Relaxed structures: PtNi3Si5

One point defect at a time was put into PtNi3Si5: Ni vacancy (next to 1 Pt and 7 Si); Ni vacancy (next to 4 Si). The perfect cell has 36 atoms. Its lattice was held, and the atoms relaxed.

PtNi3Si5 (P3m1), relaxed in r2SCAN+rVV10:
{"group": "P3m1", "cell": {"a": 3.737, "c": 9.867}, "sites": [["Ni", "1a", 0, 0, 0.0002], ["Ni", "1b", "1/3", "2/3", 0.3014], ["Ni", "1c", "2/3", "1/3", 0.6894], ["Pt", "1c", "2/3", "1/3", 0.4373], ["Si", "1a", 0, 0, 0.2438], ["Si", "1a", 0, 0, 0.7631], ["Si", "1b", "1/3", "2/3", 0.0782], ["Si", "1b", "1/3", "2/3", 0.5692], ["Si", "1c", "2/3", "1/3", 0.9174]]}

A neutral Ni vacancy (next to 1 Pt and 7 Si) in PtNi3Si5 (P3m1), 36-atom cell, relaxed in r2SCAN:
{"group": "P3m1", "cell": {"a": 7.489, "c": 9.892}, "sites": [["Ni", "1b", "1/3", "2/3", 0.7091], ["Ni", "1c", "2/3", "1/3", 0.9909], ["Ni", "3d", 0.1648, 0.3297, 0.0035], ["Ni", "3d", 0.3254, 0.1627, 0.6923], ["Ni", "3d", 0.5018, 0.0037, 0.31], ["Pt", "1a", 0, 0, 0.5318], ["Pt", "3d", 0.0074, 0.5037, 0.5643], ["Si", "1a", 0, 0, 0.1057], ["Si", "1b", "1/3", "2/3", 0.4276], ["Si", "1b", "1/3", "2/3", 0.9303], ["Si", "1c", "2/3", "1/3", 0.2301], ["Si", "1c", "2/3", "1/3", 0.7466], ["Si", "3d", 0.1627, 0.3253, 0.2417], ["Si", "3d", 0.1652, 0.3304, 0.7603], ["Si", "3d", 0.3299, 0.165, 0.9179], ["Si", "3d", 0.3405, 0.1702, 0.4343], ["Si", "3d", 0.5006, 0.0013, 0.0814]]}

A neutral Ni vacancy (next to 1 Pt and 7 Si) in PtNi3Si5 (P3m1), 36-atom cell, relaxed in PBEsol:
{"group": "P3m1", "cell": {"a": 7.488, "c": 9.861}, "sites": [["Ni", "1b", "1/3", "2/3", 0.7096], ["Ni", "1c", "2/3", "1/3", 0.9894], ["Ni", "3d", 0.1645, 0.329, 0.0036], ["Ni", "3d", 0.3247, 0.1624, 0.6912], ["Ni", "3d", 0.5019, 0.0037, 0.3104], ["Pt", "1a", 0, 0, 0.5318], ["Pt", "3d", 0.0083, 0.5041, 0.5652], ["Si", "1a", 0, 0, 0.1045], ["Si", "1b", "1/3", "2/3", 0.4288], ["Si", "1b", "1/3", "2/3", 0.9316], ["Si", "1c", "2/3", "1/3", 0.2303], ["Si", "1c", "2/3", "1/3", 0.743], ["Si", "3d", 0.1606, 0.3212, 0.2449], ["Si", "3d", 0.1653, 0.3306, 0.7578], ["Si", "3d", 0.3297, 0.1648, 0.9177], ["Si", "3d", 0.3414, 0.1707, 0.4348], ["Si", "3d", 0.5007, 0.0014, 0.0811]]}

A neutral Ni vacancy (next to 1 Pt and 7 Si) in PtNi3Si5 (P3m1), 36-atom cell, relaxed in r2SCAN+rVV10:
{"group": "P3m1", "cell": {"a": 7.474, "c": 9.867}, "sites": [["Ni", "1b", "1/3", "2/3", 0.7091], ["Ni", "1c", "2/3", "1/3", 0.9907], ["Ni", "3d", 0.1648, 0.3295, 0.0036], ["Ni", "3d", 0.3253, 0.1627, 0.6918], ["Ni", "3d", 0.5018, 0.0037, 0.3103], ["Pt", "1a", 0, 0, 0.5322], ["Pt", "3d", 0.0078, 0.5039, 0.5646], ["Si", "1a", 0, 0, 0.1056], ["Si", "1b", "1/3", "2/3", 0.427], ["Si", "1b", "1/3", "2/3", 0.9305], ["Si", "1c", "2/3", "1/3", 0.2303], ["Si", "1c", "2/3", "1/3", 0.7463], ["Si", "3d", 0.1622, 0.3245, 0.2424], ["Si", "3d", 0.1652, 0.3304, 0.7601], ["Si", "3d", 0.3299, 0.165, 0.9178], ["Si", "3d", 0.3404, 0.1702, 0.4337], ["Si", "3d", 0.5006, 0.0013, 0.0814]]}

A neutral Ni vacancy (next to 4 Si) in PtNi3Si5 (P3m1), 36-atom cell, relaxed in r2SCAN:
{"group": "P3m1", "cell": {"a": 7.489, "c": 9.892}, "sites": [["Ni", "1b", "1/3", "2/3", 0.0039], ["Ni", "1c", "2/3", "1/3", 0.302], ["Ni", "3d", 0.0046, 0.5023, 0.6933], ["Ni", "3d", 0.1684, 0.3368, 0.3191], ["Ni", "3d", 0.3269, 0.1634, 0.9952], ["Pt", "1c", "2/3", "1/3", 0.5581], ["Pt", "3d", 0.1372, 0.2744, 0.5813], ["Si", "1a", 0, 0, 0.4077], ["Si", "1a", 0, 0, 0.9114], ["Si", "1b", "1/3", "2/3", 0.2438], ["Si", "1b", "1/3", "2/3", 0.7618], ["Si", "1c", "2/3", "1/3", 0.0744], ["Si", "3d", 0.002, 0.501, 0.4354], ["Si", "3d", 0.1672, 0.3345, 0.0865], ["Si", "3d", 0.3135, 0.1568, 0.7452], ["Si", "3d", 0.3316, 0.1658, 0.2377], ["Si", "3d", 0.5002, 0.0004, 0.9192]]}

A neutral Ni vacancy (next to 4 Si) in PtNi3Si5 (P3m1), 36-atom cell, relaxed in PBEsol:
{"group": "P3m1", "cell": {"a": 7.488, "c": 9.861}, "sites": [["Ni", "1b", "1/3", "2/3", 0.003], ["Ni", "1c", "2/3", "1/3", 0.3032], ["Ni", "3d", 0.0049, 0.5025, 0.692], ["Ni", "3d", 0.1688, 0.3376, 0.3199], ["Ni", "3d", 0.3268, 0.1634, 0.9946], ["Pt", "1c", "2/3", "1/3", 0.5591], ["Pt", "3d", 0.1365, 0.273, 0.5817], ["Si", "1a", 0, 0, 0.4078], ["Si", "1a", 0, 0, 0.9092], ["Si", "1b", "1/3", "2/3", 0.2434], ["Si", "1b", "1/3", "2/3", 0.7591], ["Si", "1c", "2/3", "1/3", 0.0747], ["Si", "3d", 0.003, 0.5015, 0.4383], ["Si", "3d", 0.1671, 0.3342, 0.0862], ["Si", "3d", 0.315, 0.1575, 0.7441], ["Si", "3d", 0.3319, 0.166, 0.2385], ["Si", "3d", 0.5002, 0.0004, 0.9186]]}

A neutral Ni vacancy (next to 4 Si) in PtNi3Si5 (P3m1), 36-atom cell, relaxed in r2SCAN+rVV10:
{"group": "P3m1", "cell": {"a": 7.474, "c": 9.867}, "sites": [["Ni", "1b", "1/3", "2/3", 0.0035], ["Ni", "1c", "2/3", "1/3", 0.3025], ["Ni", "3d", 0.0045, 0.5023, 0.6927], ["Ni", "3d", 0.1685, 0.3369, 0.3193], ["Ni", "3d", 0.327, 0.1635, 0.9952], ["Pt", "1c", "2/3", "1/3", 0.5585], ["Pt", "3d", 0.1369, 0.2739, 0.5815], ["Si", "1a", 0, 0, 0.4074], ["Si", "1a", 0, 0, 0.9114], ["Si", "1b", "1/3", "2/3", 0.2437], ["Si", "1b", "1/3", "2/3", 0.7609], ["Si", "1c", "2/3", "1/3", 0.0746], ["Si", "3d", 0.0023, 0.5011, 0.4355], ["Si", "3d", 0.1673, 0.3345, 0.0865], ["Si", "3d", 0.3138, 0.1569, 0.7455], ["Si", "3d", 0.3317, 0.1659, 0.238], ["Si", "3d", 0.5002, 0.0005, 0.9189]]}
